Relaxed structures: PbCdSSe

A uniaxial stress strained PbCdSSe along [11-20]. Positive strain is tensile. The atoms and the rest of the lattice relaxed, so that the only stress is the imposed one.

PbCdSSe (P3m1), relaxed in PBEsol (SIESTA):
{"group": "P3m1", "cell": {"a": 4.045, "c": 6.929}, "sites": [["Cd", "1c", "2/3", "1/3", 0.0242], ["Pb", "1c", "2/3", "1/3", 0.5399], ["S", "1a", 0, 0, 0.819], ["Se", "1b", "1/3", "2/3", 0.2585]]}

PbCdSSe (P3m1), -1% uniaxial strain along [11-20], relaxed in r2SCAN (VASP):
{"group": "Cm", "cell": {"a": 7.074, "b": 4.023, "c": 7.009, "beta": 90.42}, "sites": [["Cd", "2a", 0.1666, 0.5, 0.9769], ["Pb", "2a", 0.1666, 0.5, 0.4621], ["S", "2a", 0.3339, 0, 0.1824], ["Se", "2a", 0.4996, 0.5, 0.7371]]}

PbCdSSe (P3m1), -1% uniaxial strain along [11-20], relaxed in PBE (GPAW):
{"group": "Cm", "cell": {"a": 7.13, "b": 4.055, "c": 7.023, "beta": 90.48}, "sites": [["Cd", "2a", 0.1664, 0.5, 0.9785], ["Pb", "2a", 0.1667, 0.5, 0.4631], ["S", "2a", 0.3336, 0, 0.1804], ["Se", "2a", 0.4999, 0.5, 0.7365]]}

PbCdSSe (P3m1), -1% uniaxial strain along [11-20], relaxed in PBEsol (SIESTA):
{"group": "Cm", "cell": {"a": 7.039, "b": 4.004, "c": 6.942, "beta": 90.29}, "sites": [["Cd", "2a", 0.167, 0.5, 0.9758], ["Pb", "2a", 0.1664, 0.5, 0.4601], ["S", "2a", 0.3344, 0, 0.1811], ["Se", "2a", 0.4989, 0.5, 0.7414]]}

PbCdSSe (P3m1), -0.5% uniaxial strain along [11-20], relaxed in r2SCAN (VASP):
{"group": "Cm", "cell": {"a": 7.057, "b": 4.044, "c": 7.003, "beta": 90.21}, "sites": [["Cd", "2a", 0.1666, 0.5, 0.9769], ["Pb", "2a", 0.1667, 0.5, 0.4621], ["S", "2a", 0.3336, 0, 0.1823], ["Se", "2a", 0.4998, 0.5, 0.7371]]}

PbCdSSe (P3m1), -0.5% uniaxial strain along [11-20], relaxed in PBE (GPAW):
{"group": "Cm", "cell": {"a": 7.112, "b": 4.075, "c": 7.017, "beta": 90.24}, "sites": [["Cd", "2a", 0.1665, 0.5, 0.9786], ["Pb", "2a", 0.1667, 0.5, 0.4632], ["S", "2a", 0.3335, 0, 0.1802], ["Se", "2a", 0.5, 0.5, 0.7364]]}

PbCdSSe (P3m1), -0.5% uniaxial strain along [11-20], relaxed in PBEsol (SIESTA):
{"group": "Cm", "cell": {"a": 7.022, "b": 4.024, "c": 6.935, "beta": 90.15}, "sites": [["Cd", "2a", 0.1668, 0.5, 0.9758], ["Pb", "2a", 0.1665, 0.5, 0.4601], ["S", "2a", 0.3338, 0, 0.181], ["Se", "2a", 0.4995, 0.5, 0.7414]]}

PbCdSSe (P3m1), +0.5% uniaxial strain along [11-20], relaxed in r2SCAN (VASP):
{"group": "Cm", "cell": {"a": 7.022, "b": 4.084, "c": 6.99, "beta": 90.22}, "sites": [["Cd", "2a", 0.3333, 0, 0.9769], ["Pb", "2a", 0.3333, 0, 0.4622], ["S", "2a", 0.1669, 0.5, 0.1821], ["Se", "2a", 0.4998, 0.5, 0.7372]]}

PbCdSSe (P3m1), +0.5% uniaxial strain along [11-20], relaxed in PBE (GPAW):
{"group": "Cm", "cell": {"a": 7.076, "b": 4.116, "c": 7.006, "beta": 90.25}, "sites": [["Cd", "2a", 0.3331, 0, 0.9788], ["Pb", "2a", 0.3334, 0, 0.4634], ["S", "2a", 0.1668, 0.5, 0.1799], ["Se", "2a", 0.5, 0.5, 0.7363]]}

PbCdSSe (P3m1), +0.5% uniaxial strain along [11-20], relaxed in PBEsol (SIESTA):
{"group": "Cm", "cell": {"a": 6.989, "b": 4.065, "c": 6.922, "beta": 90.15}, "sites": [["Cd", "2a", 0.3335, 0, 0.9758], ["Pb", "2a", 0.3332, 0, 0.4601], ["S", "2a", 0.1672, 0.5, 0.1809], ["Se", "2a", 0.4995, 0.5, 0.7415]]}

PbCdSSe (P3m1), +1% uniaxial strain along [11-20], relaxed in r2SCAN (VASP):
{"group": "Cm", "cell": {"a": 7.004, "b": 4.105, "c": 6.985, "beta": 90.44}, "sites": [["Cd", "2a", 0.3332, 0, 0.977], ["Pb", "2a", 0.3333, 0, 0.4622], ["S", "2a", 0.1671, 0.5, 0.182], ["Se", "2a", 0.4997, 0.5, 0.7371]]}

PbCdSSe (P3m1), +1% uniaxial strain along [11-20], relaxed in PBE (GPAW):
{"group": "Cm", "cell": {"a": 7.058, "b": 4.137, "c": 7.001, "beta": 90.5}, "sites": [["Cd", "2a", 0.3329, 0, 0.9788], ["Pb", "2a", 0.3335, 0, 0.4635], ["S", "2a", 0.167, 0.5, 0.1798], ["Se", "2a", 0.5, 0.5, 0.7363]]}

PbCdSSe (P3m1), +1% uniaxial strain along [11-20], relaxed in PBEsol (SIESTA):
{"group": "Cm", "cell": {"a": 6.971, "b": 4.085, "c": 6.916, "beta": 90.33}, "sites": [["Cd", "2a", 0.3337, 0, 0.9757], ["Pb", "2a", 0.3331, 0, 0.4601], ["S", "2a", 0.1676, 0.5, 0.181], ["Se", "2a", 0.499, 0.5, 0.7416]]}

PbCdSSe (P3m1), +1% uniaxial strain along [11-20], other dimensions held, relaxed in r2SCAN (VASP):
{"group": "Cm", "cell": {"a": 7.039, "b": 4.105, "c": 6.996, "beta": 90.0}, "sites": [["Cd", "2a", 0.3331, 0, 0.0224], ["Pb", "2a", 0.3338, 0, 0.5372], ["S", "2a", 0.1672, 0.5, 0.8187], ["Se", "2a", 0.4992, 0.5, 0.2634]]}

PbCdSSe (P3m1), +1% uniaxial strain along [11-20], other dimensions held, relaxed in PBE (GPAW):
{"group": "Cm", "cell": {"a": 7.094, "b": 4.137, "c": 7.011, "beta": 90.0}, "sites": [["Cd", "2a", 0.3328, 0, 0.0198], ["Pb", "2a", 0.3341, 0, 0.5353], ["S", "2a", 0.167, 0.5, 0.8217], ["Se", "2a", 0.4994, 0.5, 0.2647]]}

PbCdSSe (P3m1), +1% uniaxial strain along [11-20], other dimensions held, relaxed in PBEsol (SIESTA):
{"group": "Cm", "cell": {"a": 7.005, "b": 4.085, "c": 6.929, "beta": 90.0}, "sites": [["Cd", "2a", 0.3334, 0, 0.0241], ["Pb", "2a", 0.3335, 0, 0.5397], ["S", "2a", 0.1674, 0.5, 0.8191], ["Se", "2a", 0.499, 0.5, 0.2587]]}
